Relaxed structures: In2Ga3N5

One point defect at a time was put into In2Ga3N5: N vacancy (site 1 of 5); Ga-on-In antisite (site 1 of 2). The perfect cell has 30 atoms. Its lattice was held, and the atoms relaxed.

A neutral N vacancy (site 1 of 5) in In2Ga3N5 (R3m), 30-atom cell, spin-polarized, relaxed in PBEsol (VASP):
29
Lattice="0 5.7384 0 4.9696 -2.8692 0 1.6565 -0.9564 -13.6571" pbc="T T T"
N 1.656 0.959 -12.989
N 3.311 3.825 -12.989
In 3.313 -1.913 -10.829
In 1.657 0.956 -10.829
In 4.971 0.956 -10.782
N 4.97 -2.859 -9.952
N 3.304 -0.006 -9.952
N 1.667 2.863 -9.951
Ga 4.97 -2.867 -8.024
Ga 3.311 -0.001 -8.024
Ga 1.659 2.868 -8.023
N 4.97 -0.955 -7.419
N 3.315 1.912 -7.417
N 1.655 4.781 -7.419
Ga 1.657 -0.956 -5.47
Ga 4.97 -0.956 -5.47
Ga 3.313 1.913 -5.469
N 3.313 -1.912 -4.861
N 1.656 0.956 -4.861
N 4.971 0.956 -4.861
Ga 3.313 -1.913 -2.913
Ga 1.656 0.956 -2.913
Ga 4.97 0.956 -2.912
N 4.971 -2.868 -2.315
N 3.313 -0.002 -2.315
N 1.655 2.87 -2.316
In 3.311 0.16 -0.134
In 1.796 2.789 -0.136
In 4.83 2.791 -0.134

A neutral Ga-on-In antisite (site 1 of 2) in In2Ga3N5 (R3m), 30-atom cell, relaxed in PBEsol (VASP):
30
Lattice="0 5.7384 0 4.9696 -2.8692 0 1.6565 -0.9564 -13.6571" pbc="T T T"
N 3.201 -1.848 -13.019
N 1.656 0.826 -13.019
N 5.082 1.022 -13.019
In 3.3 -1.905 -10.854
In 1.656 0.94 -10.853
In 4.983 0.965 -10.853
N 4.958 -2.863 -9.979
N 3.324 0.007 -9.982
N 1.656 2.856 -9.982
Ga 4.966 -2.867 -8.044
Ga 3.317 0.002 -8.048
Ga 1.657 2.865 -8.048
N 1.659 -0.958 -7.426
N 4.97 -0.954 -7.418
N 3.311 1.912 -7.418
Ga 1.66 -0.958 -5.464
Ga 4.97 -0.953 -5.46
Ga 3.31 1.911 -5.46
N 3.322 -1.918 -4.834
N 1.647 0.95 -4.834
N 4.97 0.968 -4.834
Ga 3.326 -1.921 -2.873
Ga 1.643 0.948 -2.873
Ga 4.97 0.972 -2.873
N 3.313 0 -2.304
N 1.657 2.869 -2.304
N 4.97 -2.869 -2.14
Ga 4.97 -2.869 -0.111
In 3.313 0 -0.145
In 1.656 2.869 -0.145
